Relaxed structures: InGeTe

In InGeTe, one In atom in 8 was replaced by Al, Sn or Pb. All runs used one cell of 24 atoms, in which the atoms and the lattice relaxed.

InGeTe (R-3m), relaxed in vdW-DF2 (VASP):
{"group": "R-3m", "cell": {"a": 4.441, "c": 38.137}, "sites": [["Ge", "6c", 0, 0, 0.1767], ["In", "6c", 0, 0, 0.2491], ["Te", "6c", 0, 0, 0.3797]]}

InGeTe (R-3m), relaxed in HSE06+D3(BJ) (our DFT code):
{"group": "R-3m", "cell": {"a": 4.124, "c": 36.128}, "sites": [["Ge", "6c", 0, 0, 0.1776], ["In", "6c", 0, 0, 0.2495], ["Te", "6c", 0, 0, 0.3771]]}

InGeTe (R-3m), relaxed in rev-vdW-DF2 (CP2K):
{"group": "R-3m", "cell": {"a": 4.283, "c": 36.986}, "sites": [["Ge", "6c", 0, 0, 0.1768], ["In", "6c", 0, 0, 0.249], ["Te", "6c", 0, 0, 0.3786]]}

Al substituting for In in InGeTe (R-3m), 1 in 8, relaxed in r2SCAN+D3(BJ) (our DFT code):
{"group": "R3m", "cell": {"a": 8.359, "c": 36.643}, "sites": [["Al", "3a", 0, 0, 0.7497], ["Ge", "3a", 0, 0, 0.1771], ["Ge", "3a", 0, 0, 0.818], ["Ge", "9b", 0.1674, 0.3347, 0.157], ["Ge", "9b", 0.1695, 0.3391, 0.5095], ["In", "3a", 0, 0, 0.2487], ["In", "9b", 0.1688, 0.3375, 0.0859], ["In", "9b", 0.1692, 0.3384, 0.5809], ["Te", "3a", 0, 0, 0.3786], ["Te", "3a", 0, 0, 0.6186], ["Te", "9b", 0.0006, 0.5003, 0.6213], ["Te", "9b", 0.0118, 0.5059, 0.3818]]}

Al substituting for In in InGeTe (R-3m), 1 in 8, relaxed in rVV10 (our DFT code):
{"group": "R3m", "cell": {"a": 8.57, "c": 36.594}, "sites": [["Al", "3a", 0, 0, 0.2521], ["Ge", "3a", 0, 0, 0.1824], ["Ge", "3a", 0, 0, 0.8231], ["Ge", "9b", 0.0017, 0.5008, 0.176], ["Ge", "9b", 0.0063, 0.5031, 0.824], ["In", "3a", 0, 0, 0.7497], ["In", "9b", 0.0042, 0.5021, 0.249], ["In", "9b", 0.0052, 0.5026, 0.7508], ["Te", "3a", 0, 0, 0.3795], ["Te", "3a", 0, 0, 0.6235], ["Te", "9b", 0.167, 0.334, 0.7099], ["Te", "9b", 0.1731, 0.3463, 0.9535]]}

Al substituting for In in InGeTe (R-3m), 1 in 8, relaxed in vdW-DF2 (VASP):
{"group": "R3m", "cell": {"a": 8.836, "c": 37.912}, "sites": [["Al", "3a", 0, 0, 0.2487], ["Ge", "3a", 0, 0, 0.3174], ["Ge", "3a", 0, 0, 0.6766], ["Ge", "9b", 0.1677, 0.3353, 0.6574], ["Ge", "9b", 0.1699, 0.3398, 0.0092], ["In", "3a", 0, 0, 0.7494], ["In", "9b", 0.1689, 0.3379, 0.0818], ["In", "9b", 0.1691, 0.3382, 0.5851], ["Te", "3a", 0, 0, 0.1186], ["Te", "3a", 0, 0, 0.8784], ["Te", "9b", 0.0006, 0.5003, 0.1211], ["Te", "9b", 0.0149, 0.5075, 0.8823]]}

Al substituting for In in InGeTe (R-3m), 1 in 8, relaxed in r2SCAN+rVV10 (our DFT code):
{"group": "R3m", "cell": {"a": 8.355, "c": 36.59}, "sites": [["Al", "3a", 0, 0, 0.2505], ["Ge", "3a", 0, 0, 0.182], ["Ge", "3a", 0, 0, 0.8229], ["Ge", "9b", 0.0014, 0.5007, 0.1763], ["Ge", "9b", 0.0058, 0.5029, 0.8238], ["In", "3a", 0, 0, 0.7512], ["In", "9b", 0.0042, 0.5021, 0.2476], ["In", "9b", 0.0053, 0.5026, 0.7523], ["Te", "3a", 0, 0, 0.3812], ["Te", "3a", 0, 0, 0.6217], ["Te", "9b", 0.167, 0.3339, 0.7118], ["Te", "9b", 0.1724, 0.3449, 0.9518]]}

Al substituting for In in InGeTe (R-3m), 1 in 8, relaxed in HSE06+D3(BJ) (our DFT code):
{"group": "R3m", "cell": {"a": 8.228, "c": 35.885}, "sites": [["Al", "3a", 0, 0, 0.2483], ["Ge", "3a", 0, 0, 0.3176], ["Ge", "3a", 0, 0, 0.6778], ["Ge", "9b", 0.1673, 0.3345, 0.6565], ["Ge", "9b", 0.1697, 0.3393, 0.0101], ["In", "3a", 0, 0, 0.7503], ["In", "9b", 0.1683, 0.3367, 0.5844], ["In", "9b", 0.1693, 0.3387, 0.0823], ["Te", "3a", 0, 0, 0.121], ["Te", "3a", 0, 0, 0.8762], ["Te", "9b", 0.001, 0.5005, 0.1239], ["Te", "9b", 0.0119, 0.506, 0.8791]]}

Al substituting for In in InGeTe (R-3m), 1 in 8, relaxed in rev-vdW-DF2 (CP2K):
{"group": "R3m", "cell": {"a": 8.525, "c": 36.823}, "sites": [["Al", "3a", 0, 0, 0.2514], ["Ge", "3a", 0, 0, 0.1826], ["Ge", "3a", 0, 0, 0.8231], ["Ge", "9b", 0.0017, 0.5009, 0.1759], ["Ge", "9b", 0.0066, 0.5033, 0.8241], ["In", "3a", 0, 0, 0.7505], ["In", "9b", 0.0045, 0.5022, 0.248], ["In", "9b", 0.0057, 0.5028, 0.7517], ["Te", "3a", 0, 0, 0.3808], ["Te", "3a", 0, 0, 0.6223], ["Te", "9b", 0.167, 0.3341, 0.7111], ["Te", "9b", 0.1728, 0.3456, 0.9524]]}

Sn substituting for In in InGeTe (R-3m), 1 in 8, relaxed in r2SCAN+D3(BJ) (our DFT code) (doubtful):
{"group": "R3m", "cell": {"a": 8.426, "c": 36.704}, "sites": [["Ge", "3a", 0, 0, 0.1768], ["Ge", "3a", 0, 0, 0.8246], ["Ge", "9b", 0.0008, 0.5004, 0.8236], ["Ge", "9b", 0.0024, 0.5012, 0.1769], ["In", "3a", 0, 0, 0.2483], ["In", "9b", 0.0003, 0.5002, 0.2485], ["In", "9b", 0.1683, 0.3366, 0.0855], ["Sn", "3a", 0, 0, 0.7503], ["Te", "3a", 0, 0, 0.3787], ["Te", "3a", 0, 0, 0.6211], ["Te", "9b", 0.1668, 0.3337, 0.9539], ["Te", "9b", 0.1693, 0.3386, 0.7117]]}

Sn substituting for In in InGeTe (R-3m), 1 in 8, relaxed in rVV10 (our DFT code):
{"group": "R3m", "cell": {"a": 8.621, "c": 36.81}, "sites": [["Ge", "3a", 0, 0, 0.3248], ["Ge", "3a", 0, 0, 0.677], ["Ge", "9b", 0.0008, 0.5004, 0.3233], ["Ge", "9b", 0.003, 0.5015, 0.677], ["In", "3a", 0, 0, 0.75], ["In", "9b", 0.1667, 0.3334, 0.0835], ["In", "9b", 0.1687, 0.3373, 0.5837], ["Sn", "3a", 0, 0, 0.2489], ["Te", "3a", 0, 0, 0.1231], ["Te", "3a", 0, 0, 0.8762], ["Te", "9b", 0.1667, 0.3335, 0.4562], ["Te", "9b", 0.1685, 0.337, 0.2095]]}

Sn substituting for In in InGeTe (R-3m), 1 in 8, relaxed in vdW-DF2 (VASP):
{"group": "R3m", "cell": {"a": 8.903, "c": 38.202}, "sites": [["Ge", "3a", 0, 0, 0.177], ["Ge", "3a", 0, 0, 0.825], ["Ge", "9b", 0.0006, 0.5003, 0.8235], ["Ge", "9b", 0.0029, 0.5015, 0.1769], ["In", "3a", 0, 0, 0.2493], ["In", "9b", 0.1668, 0.3336, 0.5829], ["In", "9b", 0.1687, 0.3373, 0.0845], ["Sn", "3a", 0, 0, 0.7494], ["Te", "3a", 0, 0, 0.3784], ["Te", "3a", 0, 0, 0.6207], ["Te", "9b", 0.1667, 0.3335, 0.9539], ["Te", "9b", 0.1681, 0.3363, 0.7117]]}

Sn substituting for In in InGeTe (R-3m), 1 in 8, relaxed in r2SCAN+rVV10 (our DFT code):
{"group": "R3m", "cell": {"a": 8.419, "c": 36.684}, "sites": [["Ge", "3a", 0, 0, 0.3247], ["Ge", "3a", 0, 0, 0.6768], ["Ge", "9b", 0.0008, 0.5004, 0.3236], ["Ge", "9b", 0.0024, 0.5012, 0.6769], ["In", "3a", 0, 0, 0.7483], ["In", "9b", 0.0003, 0.5001, 0.7486], ["In", "9b", 0.1683, 0.3366, 0.5854], ["Sn", "3a", 0, 0, 0.2503], ["Te", "3a", 0, 0, 0.1213], ["Te", "3a", 0, 0, 0.8785], ["Te", "9b", 0.1669, 0.3337, 0.4541], ["Te", "9b", 0.1692, 0.3384, 0.2114]]}

Sn substituting for In in InGeTe (R-3m), 1 in 8, relaxed in HSE06+D3(BJ) (our DFT code):
{"group": "R3m", "cell": {"a": 8.296, "c": 35.927}, "sites": [["Ge", "3a", 0, 0, 0.1774], ["Ge", "3a", 0, 0, 0.8241], ["Ge", "9b", 0.0007, 0.5004, 0.8231], ["Ge", "9b", 0.0021, 0.501, 0.1774], ["In", "3a", 0, 0, 0.2498], ["In", "9b", 0.0003, 0.5002, 0.25], ["In", "9b", 0.1681, 0.3363, 0.084], ["Sn", "3a", 0, 0, 0.7486], ["Te", "3a", 0, 0, 0.3762], ["Te", "3a", 0, 0, 0.6238], ["Te", "9b", 0.1669, 0.3337, 0.9566], ["Te", "9b", 0.1699, 0.3398, 0.7089]]}

Sn substituting for In in InGeTe (R-3m), 1 in 8, relaxed in rev-vdW-DF2 (CP2K):
{"group": "R3m", "cell": {"a": 8.582, "c": 37.037}, "sites": [["Ge", "3a", 0, 0, 0.1768], ["Ge", "3a", 0, 0, 0.8255], ["Ge", "9b", 0.0008, 0.5004, 0.8233], ["Ge", "9b", 0.0037, 0.5018, 0.1771], ["In", "3a", 0, 0, 0.249], ["In", "9b", 0.001, 0.5005, 0.2494], ["In", "9b", 0.1685, 0.337, 0.0845], ["Sn", "3a", 0, 0, 0.75], ["Te", "3a", 0, 0, 0.3773], ["Te", "3a", 0, 0, 0.6223], ["Te", "9b", 0.1669, 0.3338, 0.9549], ["Te", "9b", 0.1692, 0.3384, 0.7106]]}

Pb substituting for In in InGeTe (R-3m), 1 in 8, relaxed in r2SCAN+D3(BJ) (our DFT code):
{"group": "R3m", "cell": {"a": 8.434, "c": 36.937}, "sites": [["Ge", "3a", 0, 0, 0.1716], ["Ge", "3a", 0, 0, 0.8234], ["Ge", "9b", 0.1672, 0.3344, 0.5103], ["Ge", "9b", 0.1694, 0.3387, 0.1558], ["In", "3a", 0, 0, 0.7526], ["In", "9b", 0.1671, 0.3341, 0.5815], ["In", "9b", 0.169, 0.3381, 0.0847], ["Pb", "3a", 0, 0, 0.2485], ["Te", "3a", 0, 0, 0.3776], ["Te", "3a", 0, 0, 0.6199], ["Te", "9b", 0.0009, 0.5004, 0.3806], ["Te", "9b", 0.0132, 0.5066, 0.6226]]}

Pb substituting for In in InGeTe (R-3m), 1 in 8, relaxed in rVV10 (our DFT code):
{"group": "R3m", "cell": {"a": 8.632, "c": 36.954}, "sites": [["Ge", "3a", 0, 0, 0.3285], ["Ge", "3a", 0, 0, 0.6769], ["Ge", "9b", 0.0018, 0.5009, 0.3228], ["Ge", "9b", 0.0055, 0.5027, 0.6775], ["In", "3a", 0, 0, 0.7494], ["In", "9b", 0.0028, 0.5014, 0.7505], ["In", "9b", 0.1669, 0.3338, 0.5832], ["Pb", "3a", 0, 0, 0.2499], ["Te", "3a", 0, 0, 0.1243], ["Te", "3a", 0, 0, 0.8772], ["Te", "9b", 0.1674, 0.3347, 0.4555], ["Te", "9b", 0.1722, 0.3444, 0.2085]]}

Pb substituting for In in InGeTe (R-3m), 1 in 8, relaxed in vdW-DF2 (VASP):
{"group": "R3m", "cell": {"a": 8.915, "c": 38.337}, "sites": [["Ge", "3a", 0, 0, 0.3282], ["Ge", "3a", 0, 0, 0.6768], ["Ge", "9b", 0.0016, 0.5008, 0.323], ["Ge", "9b", 0.0048, 0.5024, 0.6774], ["In", "3a", 0, 0, 0.7487], ["In", "9b", 0.002, 0.501, 0.7499], ["In", "9b", 0.1669, 0.3338, 0.584], ["Pb", "3a", 0, 0, 0.2499], ["Te", "3a", 0, 0, 0.1218], ["Te", "3a", 0, 0, 0.8795], ["Te", "9b", 0.1673, 0.3347, 0.4533], ["Te", "9b", 0.1724, 0.3448, 0.2106]]}

Pb substituting for In in InGeTe (R-3m), 1 in 8, relaxed in r2SCAN+rVV10 (our DFT code):
{"group": "R3m", "cell": {"a": 8.426, "c": 36.895}, "sites": [["Ge", "3a", 0, 0, 0.1715], ["Ge", "3a", 0, 0, 0.8234], ["Ge", "9b", 0.1672, 0.3345, 0.5103], ["Ge", "9b", 0.1694, 0.3388, 0.1558], ["In", "3a", 0, 0, 0.7525], ["In", "9b", 0.1671, 0.3342, 0.5817], ["In", "9b", 0.1691, 0.3382, 0.0846], ["Pb", "3a", 0, 0, 0.2485], ["Te", "3a", 0, 0, 0.3773], ["Te", "3a", 0, 0, 0.6202], ["Te", "9b", 0.0008, 0.5004, 0.3803], ["Te", "9b", 0.0128, 0.5064, 0.6228]]}

Pb substituting for In in InGeTe (R-3m), 1 in 8, relaxed in HSE06+D3(BJ) (our DFT code):
{"group": "R3m", "cell": {"a": 8.307, "c": 36.106}, "sites": [["Ge", "3a", 0, 0, 0.1769], ["Ge", "3a", 0, 0, 0.8273], ["Ge", "9b", 0.0005, 0.5003, 0.8227], ["Ge", "9b", 0.0051, 0.5025, 0.178], ["In", "3a", 0, 0, 0.2488], ["In", "9b", 0.0001, 0.5, 0.7504], ["In", "9b", 0.0048, 0.5024, 0.2503], ["Pb", "3a", 0, 0, 0.7495], ["Te", "3a", 0, 0, 0.3773], ["Te", "3a", 0, 0, 0.6251], ["Te", "9b", 0.1673, 0.3346, 0.9555], ["Te", "9b", 0.174, 0.348, 0.7082]]}

Pb substituting for In in InGeTe (R-3m), 1 in 8, relaxed in rev-vdW-DF2 (CP2K):
{"group": "R3m", "cell": {"a": 8.592, "c": 37.222}, "sites": [["Ge", "3a", 0, 0, 0.3233], ["Ge", "3a", 0, 0, 0.6712], ["Ge", "9b", 0.1674, 0.3347, 0.0106], ["Ge", "9b", 0.1698, 0.3396, 0.6556], ["In", "3a", 0, 0, 0.2518], ["In", "9b", 0.1667, 0.3335, 0.0826], ["In", "9b", 0.1691, 0.3381, 0.5837], ["Pb", "3a", 0, 0, 0.7492], ["Te", "3a", 0, 0, 0.1214], ["Te", "3a", 0, 0, 0.8763], ["Te", "9b", 0.0013, 0.5007, 0.8794], ["Te", "9b", 0.0127, 0.5063, 0.1237]]}
